Relaxed structures: ZnO

A uniaxial stress strained ZnO along [001]. Positive strain is tensile. The atoms and the rest of the lattice relaxed, so that the only stress is the imposed one.

ZnO (Fm-3m), relaxed in r2SCAN50 (our DFT code):
{"group": "Fm-3m", "cell": {"a": 4.217}, "sites": [["O", "4b", 0, 0, 0.5], ["Zn", "4a", 0, 0, 0]]}

ZnO (Fm-3m), -1% uniaxial strain along [001], relaxed in HSE06 (our DFT code):
{"group": "I4/mmm", "cell": {"a": 3.034, "c": 4.232}, "sites": [["O", "2b", 0, 0, 0.5], ["Zn", "2a", 0, 0, 0]]}

ZnO (Fm-3m), -1% uniaxial strain along [001], relaxed in PBEsol (VASP):
{"group": "I4/mmm", "cell": {"a": 3.034, "c": 4.231}, "sites": [["O", "2b", 0, 0, 0.5], ["Zn", "2a", 0, 0, 0]]}

ZnO (Fm-3m), -1% uniaxial strain along [001], relaxed in r2SCAN (our DFT code):
{"group": "I4/mmm", "cell": {"a": 3.029, "c": 4.225}, "sites": [["O", "2b", 0, 0, 0.5], ["Zn", "2a", 0, 0, 0]]}

ZnO (Fm-3m), -1% uniaxial strain along [001], relaxed in LDA (our DFT code):
{"group": "I4/mmm", "cell": {"a": 2.991, "c": 4.171}, "sites": [["O", "2b", 0, 0, 0.5], ["Zn", "2a", 0, 0, 0]]}

ZnO (Fm-3m), -1% uniaxial strain along [001], relaxed in TPSS (VASP):
{"group": "I4/mmm", "cell": {"a": 3.048, "c": 4.252}, "sites": [["O", "2b", 0, 0, 0.5], ["Zn", "2a", 0, 0, 0]]}

ZnO (Fm-3m), -1% uniaxial strain along [001], relaxed in r2SCAN50 (our DFT code):
{"group": "I4/mmm", "cell": {"a": 2.993, "c": 4.175}, "sites": [["O", "2b", 0, 0, 0.5], ["Zn", "2a", 0, 0, 0]]}

ZnO (Fm-3m), -1% uniaxial strain along [001], relaxed in AM05 (SIESTA):
{"group": "I4/mmm", "cell": {"a": 3.023, "c": 4.217}, "sites": [["O", "2b", 0, 0, 0.5], ["Zn", "2a", 0, 0, 0]]}

ZnO (Fm-3m), -0.5% uniaxial strain along [001], relaxed in HSE06 (our DFT code):
{"group": "I4/mmm", "cell": {"a": 3.028, "c": 4.253}, "sites": [["O", "2b", 0, 0, 0.5], ["Zn", "2a", 0, 0, 0]]}

ZnO (Fm-3m), -0.5% uniaxial strain along [001], relaxed in PBEsol (VASP):
{"group": "I4/mmm", "cell": {"a": 3.028, "c": 4.253}, "sites": [["O", "2b", 0, 0, 0.5], ["Zn", "2a", 0, 0, 0]]}

ZnO (Fm-3m), -0.5% uniaxial strain along [001], relaxed in r2SCAN (our DFT code):
{"group": "I4/mmm", "cell": {"a": 3.023, "c": 4.246}, "sites": [["O", "2b", 0, 0, 0.5], ["Zn", "2a", 0, 0, 0]]}

ZnO (Fm-3m), -0.5% uniaxial strain along [001], relaxed in LDA (our DFT code):
{"group": "I4/mmm", "cell": {"a": 2.985, "c": 4.192}, "sites": [["O", "2b", 0, 0, 0.5], ["Zn", "2a", 0, 0, 0]]}

ZnO (Fm-3m), -0.5% uniaxial strain along [001], relaxed in TPSS (VASP):
{"group": "I4/mmm", "cell": {"a": 3.042, "c": 4.273}, "sites": [["O", "2b", 0, 0, 0.5], ["Zn", "2a", 0, 0, 0]]}

ZnO (Fm-3m), -0.5% uniaxial strain along [001], relaxed in r2SCAN50 (our DFT code):
{"group": "I4/mmm", "cell": {"a": 2.987, "c": 4.196}, "sites": [["O", "2b", 0, 0, 0.5], ["Zn", "2a", 0, 0, 0]]}

ZnO (Fm-3m), -0.5% uniaxial strain along [001], relaxed in AM05 (SIESTA):
{"group": "I4/mmm", "cell": {"a": 3.018, "c": 4.238}, "sites": [["O", "2b", 0, 0, 0.5], ["Zn", "2a", 0, 0, 0]]}

ZnO (Fm-3m), +0.5% uniaxial strain along [001], relaxed in HSE06 (our DFT code):
{"group": "I4/mmm", "cell": {"a": 3.017, "c": 4.296}, "sites": [["O", "2b", 0, 0, 0.5], ["Zn", "2a", 0, 0, 0]]}

ZnO (Fm-3m), +0.5% uniaxial strain along [001], relaxed in PBEsol (VASP):
{"group": "I4/mmm", "cell": {"a": 3.017, "c": 4.295}, "sites": [["O", "2b", 0, 0, 0.5], ["Zn", "2a", 0, 0, 0]]}

ZnO (Fm-3m), +0.5% uniaxial strain along [001], relaxed in r2SCAN (our DFT code):
{"group": "I4/mmm", "cell": {"a": 3.012, "c": 4.289}, "sites": [["O", "2b", 0, 0, 0.5], ["Zn", "2a", 0, 0, 0]]}

ZnO (Fm-3m), +0.5% uniaxial strain along [001], relaxed in LDA (our DFT code):
{"group": "I4/mmm", "cell": {"a": 2.974, "c": 4.234}, "sites": [["O", "2b", 0, 0, 0.5], ["Zn", "2a", 0, 0, 0]]}

ZnO (Fm-3m), +0.5% uniaxial strain along [001], relaxed in TPSS (VASP):
{"group": "I4/mmm", "cell": {"a": 3.032, "c": 4.316}, "sites": [["O", "2b", 0, 0, 0.5], ["Zn", "2a", 0, 0, 0]]}

ZnO (Fm-3m), +0.5% uniaxial strain along [001], relaxed in r2SCAN50 (our DFT code):
{"group": "I4/mmm", "cell": {"a": 2.977, "c": 4.238}, "sites": [["O", "2b", 0, 0, 0.5], ["Zn", "2a", 0, 0, 0]]}

ZnO (Fm-3m), +0.5% uniaxial strain along [001], relaxed in AM05 (SIESTA):
{"group": "I4/mmm", "cell": {"a": 3.007, "c": 4.281}, "sites": [["O", "2b", 0, 0, 0.5], ["Zn", "2a", 0, 0, 0]]}

ZnO (Fm-3m), +1% uniaxial strain along [001], relaxed in HSE06 (our DFT code):
{"group": "I4/mmm", "cell": {"a": 3.012, "c": 4.317}, "sites": [["O", "2b", 0, 0, 0.5], ["Zn", "2a", 0, 0, 0]]}

ZnO (Fm-3m), +1% uniaxial strain along [001], relaxed in PBEsol (VASP):
{"group": "I4/mmm", "cell": {"a": 3.011, "c": 4.317}, "sites": [["O", "2b", 0, 0, 0.5], ["Zn", "2a", 0, 0, 0]]}

ZnO (Fm-3m), +1% uniaxial strain along [001], relaxed in r2SCAN (our DFT code):
{"group": "I4/mmm", "cell": {"a": 3.007, "c": 4.31}, "sites": [["O", "2b", 0, 0, 0.5], ["Zn", "2a", 0, 0, 0]]}

ZnO (Fm-3m), +1% uniaxial strain along [001], relaxed in LDA (our DFT code):
{"group": "I4/mmm", "cell": {"a": 2.968, "c": 4.255}, "sites": [["O", "2b", 0, 0, 0.5], ["Zn", "2a", 0, 0, 0]]}

ZnO (Fm-3m), +1% uniaxial strain along [001], relaxed in TPSS (VASP):
{"group": "I4/mmm", "cell": {"a": 3.026, "c": 4.338}, "sites": [["O", "2b", 0, 0, 0.5], ["Zn", "2a", 0, 0, 0]]}

ZnO (Fm-3m), +1% uniaxial strain along [001], relaxed in r2SCAN50 (our DFT code):
{"group": "I4/mmm", "cell": {"a": 2.972, "c": 4.259}, "sites": [["O", "2b", 0, 0, 0.5], ["Zn", "2a", 0, 0, 0]]}

ZnO (Fm-3m), +1% uniaxial strain along [001], relaxed in AM05 (SIESTA):
{"group": "I4/mmm", "cell": {"a": 3.003, "c": 4.302}, "sites": [["O", "2b", 0, 0, 0.5], ["Zn", "2a", 0, 0, 0]]}

ZnO (Fm-3m), +1% uniaxial strain along [001], other dimensions held, relaxed in HSE06 (our DFT code):
{"group": "I4/mmm", "cell": {"a": 3.022, "c": 4.317}, "sites": [["O", "2b", 0, 0, 0.5], ["Zn", "2a", 0, 0, 0]]}

ZnO (Fm-3m), +1% uniaxial strain along [001], other dimensions held, relaxed in PBEsol (VASP):
{"group": "I4/mmm", "cell": {"a": 3.022, "c": 4.317}, "sites": [["O", "2b", 0, 0, 0.5], ["Zn", "2a", 0, 0, 0]]}

ZnO (Fm-3m), +1% uniaxial strain along [001], other dimensions held, relaxed in r2SCAN (our DFT code):
{"group": "I4/mmm", "cell": {"a": 3.018, "c": 4.31}, "sites": [["O", "2b", 0, 0, 0.5], ["Zn", "2a", 0, 0, 0]]}

ZnO (Fm-3m), +1% uniaxial strain along [001], other dimensions held, relaxed in LDA (our DFT code):
{"group": "I4/mmm", "cell": {"a": 2.979, "c": 4.255}, "sites": [["O", "2b", 0, 0, 0.5], ["Zn", "2a", 0, 0, 0]]}

ZnO (Fm-3m), +1% uniaxial strain along [001], other dimensions held, relaxed in TPSS (VASP):
{"group": "I4/mmm", "cell": {"a": 3.037, "c": 4.338}, "sites": [["O", "2b", 0, 0, 0.5], ["Zn", "2a", 0, 0, 0]]}

ZnO (Fm-3m), +1% uniaxial strain along [001], other dimensions held, relaxed in r2SCAN50 (our DFT code):
{"group": "I4/mmm", "cell": {"a": 2.982, "c": 4.259}, "sites": [["O", "2b", 0, 0, 0.5], ["Zn", "2a", 0, 0, 0]]}

ZnO (Fm-3m), +1% uniaxial strain along [001], other dimensions held, relaxed in AM05 (SIESTA):
{"group": "I4/mmm", "cell": {"a": 3.012, "c": 4.302}, "sites": [["O", "2b", 0, 0, 0.5], ["Zn", "2a", 0, 0, 0]]}
